Relaxed structures: WMo2VS8

One point defect at a time was put into WMo2VS8: S vacancy (site 4 of 4); O interstitial. The perfect cell has 36 atoms. Its lattice was held, and the atoms relaxed.

WMo2VS8 (P-6m2), spin-polarized, relaxed in r2SCAN+D3(BJ):
{"group": "P-6m2", "cell": {"a": 3.168, "c": 24.534}, "sites": [["Mo", "2h", "1/3", "2/3", 0.2516], ["S", "2h", "1/3", "2/3", 0.0636], ["S", "2h", "1/3", "2/3", 0.4398], ["S", "2i", "2/3", "1/3", 0.1883], ["S", "2i", "2/3", "1/3", 0.3149], ["V", "1f", "2/3", "1/3", 0.5], ["W", "1e", "2/3", "1/3", 0]]}

WMo2VS8 (P-6m2), spin-polarized, relaxed in rVV10:
{"group": "P-6m2", "cell": {"a": 3.215, "c": 24.66}, "sites": [["Mo", "2i", "2/3", "1/3", 0.252], ["S", "2h", "1/3", "2/3", 0.1882], ["S", "2h", "1/3", "2/3", 0.3159], ["S", "2i", "2/3", "1/3", 0.0642], ["S", "2i", "2/3", "1/3", 0.4395], ["V", "1d", "1/3", "2/3", 0.5], ["W", "1c", "1/3", "2/3", 0]]}

WMo2VS8 (P-6m2), spin-polarized, relaxed in r2SCAN+rVV10:
{"group": "P-6m2", "cell": {"a": 3.172, "c": 24.726}, "sites": [["Mo", "2h", "1/3", "2/3", 0.2514], ["S", "2h", "1/3", "2/3", 0.0631], ["S", "2h", "1/3", "2/3", 0.4401], ["S", "2i", "2/3", "1/3", 0.1885], ["S", "2i", "2/3", "1/3", 0.3143], ["V", "1f", "2/3", "1/3", 0.5], ["W", "1e", "2/3", "1/3", 0]]}

A neutral S vacancy (site 4 of 4) in WMo2VS8 (P-6m2), 36-atom cell, spin-polarized, relaxed in r2SCAN+D3(BJ):
{"group": "P31m", "cell": {"a": 5.488, "c": 24.534}, "sites": [["Mo", "1a", 0, 0, 0.2525], ["Mo", "1a", 0, 0, 0.751], ["Mo", "2b", "1/3", "2/3", 0.2528], ["Mo", "2b", "1/3", "2/3", 0.7507], ["S", "1a", 0, 0, 0.0653], ["S", "1a", 0, 0, 0.5019], ["S", "1a", 0, 0, 0.9381], ["S", "2b", "1/3", "2/3", 0.0653], ["S", "2b", "1/3", "2/3", 0.4369], ["S", "2b", "1/3", "2/3", 0.5665], ["S", "2b", "1/3", "2/3", 0.9381], ["S", "3c", 0, 0.3325, 0.316], ["S", "3c", 0, 0.3325, 0.6875], ["S", "3c", 0, 0.3337, 0.1894], ["S", "3c", 0, 0.3337, 0.8141], ["V", "3c", 0, 0.4098, 0.5017], ["W", "3c", 0, 0.3333, 0.0017]]}

A neutral O interstitial in WMo2VS8 (P-6m2), 36-atom cell, spin-polarized, relaxed in r2SCAN+D3(BJ):
37
Lattice="0 5.4876 0 -4.7524 -2.7438 0 0 0 24.5343" pbc="T T T"
W -4.743 0.692 0.03
W -1.574 0.694 0.034
W -3.161 3.437 0.034
S -4.743 -1.134 1.594
S -3.16 1.608 1.591
S -1.574 4.352 1.591
S -4.743 0.811 4.612
S -1.575 0.811 4.612
S -3.159 3.555 4.612
Mo -4.743 -1.017 6.163
Mo -3.159 1.727 6.163
Mo -1.575 4.471 6.163
S -4.743 0.814 7.717
S -1.575 0.814 7.716
S -3.159 3.558 7.716
S -4.743 -0.896 10.744
S -1.576 -0.894 10.744
S -3.158 1.85 10.744
V -3.159 -1.806 12.222
V -4.743 0.939 12.218
V -1.576 0.938 12.222
S -4.743 -0.884 13.692
S -1.572 -0.888 13.698
S -3.162 1.856 13.698
S -3.193 -1.607 16.665
S -1.542 1.137 16.665
S -4.743 1.061 16.851
Mo -1.647 -0.652 18.235
Mo -3.088 2.092 18.235
Mo -4.743 -0.839 18.345
S -3.048 -1.672 19.821
S -1.686 1.072 19.821
S -4.743 1.702 19.988
O -4.743 0.171 20.244
S -4.743 -1.141 23.012
S -3.156 1.609 23.008
S -1.578 4.352 23.008

A neutral O interstitial in WMo2VS8 (P-6m2), 36-atom cell, spin-polarized, relaxed in rVV10:
37
Lattice="0 5.5683 0 -4.8223 -2.7842 0 0 0 24.6605" pbc="T T T"
W -4.813 0.677 0.03
W -1.596 0.679 0.034
W -3.208 3.463 0.034
S -4.813 -1.176 1.617
S -3.207 1.606 1.614
S -1.597 4.391 1.614
S -4.813 0.82 4.634
S -1.598 0.82 4.634
S -3.206 3.604 4.634
Mo -4.813 -1.035 6.208
Mo -3.206 1.75 6.208
Mo -1.598 4.534 6.208
S -4.813 0.823 7.782
S -1.598 0.823 7.782
S -3.206 3.607 7.782
S -4.813 -0.901 10.793
S -1.599 -0.9 10.794
S -3.205 1.884 10.794
V -3.205 -1.825 12.285
V -4.813 0.961 12.282
V -1.599 0.96 12.285
S -4.813 -0.89 13.77
S -1.595 -0.893 13.776
S -3.209 1.891 13.776
S -3.237 -1.612 16.72
S -1.567 1.172 16.72
S -4.813 1.097 16.918
Mo -1.675 -0.64 18.315
Mo -3.129 2.144 18.315
Mo -4.813 -0.841 18.423
S -3.091 -1.674 19.925
S -1.713 1.11 19.925
S -4.813 1.744 20.097
O -4.813 0.183 20.346
S -4.813 -1.182 23.114
S -3.202 1.607 23.11
S -1.602 4.391 23.11

A neutral O interstitial in WMo2VS8 (P-6m2), 36-atom cell, spin-polarized, relaxed in r2SCAN+rVV10:
37
Lattice="0 5.494 0 -4.758 -2.747 0 0 0 24.7262" pbc="T T T"
W -4.749 0.7 0.03
W -1.576 0.702 0.034
W -3.164 3.449 0.034
S -4.749 -1.128 1.595
S -3.164 1.617 1.592
S -1.576 4.364 1.592
S -4.749 0.811 4.654
S -1.577 0.811 4.654
S -3.163 3.558 4.654
Mo -4.749 -1.019 6.208
Mo -3.163 1.728 6.208
Mo -1.577 4.475 6.208
S -4.749 0.814 7.763
S -1.577 0.814 7.763
S -3.163 3.561 7.763
S -4.749 -0.898 10.837
S -1.578 -0.897 10.837
S -3.162 1.85 10.837
V -3.162 -1.81 12.318
V -4.749 0.938 12.314
V -1.577 0.937 12.318
S -4.749 -0.888 13.791
S -1.574 -0.891 13.797
S -3.166 1.856 13.797
S -3.196 -1.612 16.81
S -1.544 1.135 16.81
S -4.749 1.059 16.997
Mo -1.649 -0.656 18.383
Mo -3.091 2.091 18.383
Mo -4.749 -0.844 18.493
S -3.051 -1.678 19.97
S -1.688 1.069 19.97
S -4.749 1.697 20.139
O -4.749 0.165 20.394
S -4.749 -1.135 23.201
S -3.16 1.618 23.197
S -1.579 4.365 23.197
